Relaxed structures: Fe2Si

In Fe2Si, every Fe atom was replaced by V, Co, Ni or Re. Each began in the structure of Fe2Si, and the atoms and the lattice relaxed within its symmetry.

V2Si (P63/mmc), unstable to distortion according to a learned potential, relaxed in PBEsol:
{"group": "P6_3/mmc", "cell": {"a": 4.216, "c": 4.935}, "sites": [["Si", "2d", "1/3", "2/3", 0.75], ["V", "2a", 0, 0, 0], ["V", "2c", "1/3", "2/3", 0.25]]}

Re2Si (P63/mmc), held on the lattice of Fe2Si, relaxed in PBEsol:
{"group": "P6_3/mmc", "cell": {"a": 3.951, "c": 4.801}, "sites": [["Re", "2a", 0, 0, 0], ["Re", "2c", "1/3", "2/3", 0.25], ["Si", "2d", "1/3", "2/3", 0.75]]}
